Relaxed structures: InGa5Sb6

In InGa5Sb6, every Ga atom was replaced by B or Al. Each began in the structure of InGa5Sb6, and the atoms and the lattice relaxed within its symmetry.

InGa5Sb6 (P3m1), relaxed in r2SCAN+SOC (our DFT code):
{"group": "P3m1", "cell": {"a": 4.37, "c": 21.689}, "sites": [["Ga", "1b", "1/3", "2/3", 0.003], ["Ga", "1b", "1/3", "2/3", 0.3304], ["Ga", "1c", "2/3", "1/3", 0.1666], ["Ga", "1c", "2/3", "1/3", 0.494], ["Ga", "1c", "2/3", "1/3", 0.8391], ["In", "1b", "1/3", "2/3", 0.6682], ["Sb", "1b", "1/3", "2/3", 0.126], ["Sb", "1b", "1/3", "2/3", 0.4536], ["Sb", "1b", "1/3", "2/3", 0.7986], ["Sb", "1c", "2/3", "1/3", 0.2897], ["Sb", "1c", "2/3", "1/3", 0.6165], ["Sb", "1c", "2/3", "1/3", 0.9622]]}

InGa5Sb6 (P3m1), relaxed in LDA (CP2K):
{"group": "P3m1", "cell": {"a": 4.316, "c": 21.407}, "sites": [["Ga", "1b", "1/3", "2/3", 0.003], ["Ga", "1b", "1/3", "2/3", 0.3301], ["Ga", "1c", "2/3", "1/3", 0.1665], ["Ga", "1c", "2/3", "1/3", 0.4938], ["Ga", "1c", "2/3", "1/3", 0.8393], ["In", "1b", "1/3", "2/3", 0.6686], ["Sb", "1b", "1/3", "2/3", 0.1261], ["Sb", "1b", "1/3", "2/3", 0.4534], ["Sb", "1b", "1/3", "2/3", 0.7988], ["Sb", "1c", "2/3", "1/3", 0.2897], ["Sb", "1c", "2/3", "1/3", 0.6165], ["Sb", "1c", "2/3", "1/3", 0.9624]]}

InB5Sb6 (P3m1), unstable to distortion according to a learned potential, relaxed in PBEsol (our DFT code):
{"group": "P3m1", "cell": {"a": 3.622, "c": 21.413}, "sites": [["B", "1b", "1/3", "2/3", 0.0252], ["B", "1b", "1/3", "2/3", 0.3101], ["B", "1c", "2/3", "1/3", 0.1677], ["B", "1c", "2/3", "1/3", 0.4534], ["B", "1c", "2/3", "1/3", 0.8824], ["In", "1b", "1/3", "2/3", 0.6991], ["Sb", "1b", "1/3", "2/3", 0.1307], ["Sb", "1b", "1/3", "2/3", 0.4165], ["Sb", "1b", "1/3", "2/3", 0.8428], ["Sb", "1c", "2/3", "1/3", 0.2735], ["Sb", "1c", "2/3", "1/3", 0.5588], ["Sb", "1c", "2/3", "1/3", 0.9877]]}

InB5Sb6 (P3m1), unstable to distortion according to a learned potential, relaxed in r2SCAN+SOC (our DFT code):
{"group": "P3m1", "cell": {"a": 3.64, "c": 21.98}, "sites": [["B", "1b", "1/3", "2/3", 0.0278], ["B", "1b", "1/3", "2/3", 0.3065], ["B", "1c", "2/3", "1/3", 0.1672], ["B", "1c", "2/3", "1/3", 0.447], ["B", "1c", "2/3", "1/3", 0.888], ["In", "1b", "1/3", "2/3", 0.71], ["Sb", "1b", "1/3", "2/3", 0.131], ["Sb", "1b", "1/3", "2/3", 0.4105], ["Sb", "1b", "1/3", "2/3", 0.8493], ["Sb", "1c", "2/3", "1/3", 0.2707], ["Sb", "1c", "2/3", "1/3", 0.5492], ["Sb", "1c", "2/3", "1/3", 0.9909]]}

InB5Sb6 (P3m1), unstable to distortion according to a learned potential, relaxed in LDA (CP2K):
{"group": "P3m1", "cell": {"a": 3.6, "c": 21.294}, "sites": [["B", "1b", "1/3", "2/3", 0.0252], ["B", "1b", "1/3", "2/3", 0.3098], ["B", "1c", "2/3", "1/3", 0.1675], ["B", "1c", "2/3", "1/3", 0.4529], ["B", "1c", "2/3", "1/3", 0.8824], ["In", "1b", "1/3", "2/3", 0.7009], ["Sb", "1b", "1/3", "2/3", 0.1307], ["Sb", "1b", "1/3", "2/3", 0.4161], ["Sb", "1b", "1/3", "2/3", 0.8432], ["Sb", "1c", "2/3", "1/3", 0.2734], ["Sb", "1c", "2/3", "1/3", 0.5583], ["Sb", "1c", "2/3", "1/3", 0.9877]]}

InAl5Sb6 (P3m1), relaxed in r2SCAN+SOC (our DFT code):
{"group": "P3m1", "cell": {"a": 4.395, "c": 21.769}, "sites": [["Al", "1b", "1/3", "2/3", 0.0025], ["Al", "1b", "1/3", "2/3", 0.3309], ["Al", "1c", "2/3", "1/3", 0.1667], ["Al", "1c", "2/3", "1/3", 0.4948], ["Al", "1c", "2/3", "1/3", 0.8381], ["In", "1b", "1/3", "2/3", 0.668], ["Sb", "1b", "1/3", "2/3", 0.1258], ["Sb", "1b", "1/3", "2/3", 0.4543], ["Sb", "1b", "1/3", "2/3", 0.7979], ["Sb", "1c", "2/3", "1/3", 0.29], ["Sb", "1c", "2/3", "1/3", 0.6175], ["Sb", "1c", "2/3", "1/3", 0.9616]]}

InAl5Sb6 (P3m1), held on the lattice of InGa5Sb6, relaxed in r2SCAN (our DFT code):
{"group": "P3m1", "cell": {"a": 4.369, "c": 21.685}, "sites": [["Al", "1b", "1/3", "2/3", 0.0025], ["Al", "1b", "1/3", "2/3", 0.3309], ["Al", "1c", "2/3", "1/3", 0.1667], ["Al", "1c", "2/3", "1/3", 0.4948], ["Al", "1c", "2/3", "1/3", 0.8382], ["In", "1b", "1/3", "2/3", 0.6682], ["Sb", "1b", "1/3", "2/3", 0.1258], ["Sb", "1b", "1/3", "2/3", 0.4542], ["Sb", "1b", "1/3", "2/3", 0.7979], ["Sb", "1c", "2/3", "1/3", 0.2899], ["Sb", "1c", "2/3", "1/3", 0.6173], ["Sb", "1c", "2/3", "1/3", 0.9616]]}

InAl5Sb6 (P3m1), held on the lattice of InGa5Sb6, relaxed in PBEsol (our DFT code):
{"group": "P3m1", "cell": {"a": 4.355, "c": 21.58}, "sites": [["Al", "1b", "1/3", "2/3", 0.0024], ["Al", "1b", "1/3", "2/3", 0.3308], ["Al", "1c", "2/3", "1/3", 0.1666], ["Al", "1c", "2/3", "1/3", 0.4948], ["Al", "1c", "2/3", "1/3", 0.838], ["In", "1b", "1/3", "2/3", 0.6682], ["Sb", "1b", "1/3", "2/3", 0.1258], ["Sb", "1b", "1/3", "2/3", 0.4543], ["Sb", "1b", "1/3", "2/3", 0.7978], ["Sb", "1c", "2/3", "1/3", 0.29], ["Sb", "1c", "2/3", "1/3", 0.6175], ["Sb", "1c", "2/3", "1/3", 0.9616]]}

InAl5Sb6 (P3m1), held on the lattice of InGa5Sb6, relaxed in r2SCAN+SOC (our DFT code):
{"group": "P3m1", "cell": {"a": 4.37, "c": 21.689}, "sites": [["Al", "1b", "1/3", "2/3", 0.0025], ["Al", "1b", "1/3", "2/3", 0.3309], ["Al", "1c", "2/3", "1/3", 0.1667], ["Al", "1c", "2/3", "1/3", 0.4948], ["Al", "1c", "2/3", "1/3", 0.8382], ["In", "1b", "1/3", "2/3", 0.6682], ["Sb", "1b", "1/3", "2/3", 0.1258], ["Sb", "1b", "1/3", "2/3", 0.4542], ["Sb", "1b", "1/3", "2/3", 0.7979], ["Sb", "1c", "2/3", "1/3", 0.2899], ["Sb", "1c", "2/3", "1/3", 0.6173], ["Sb", "1c", "2/3", "1/3", 0.9615]]}
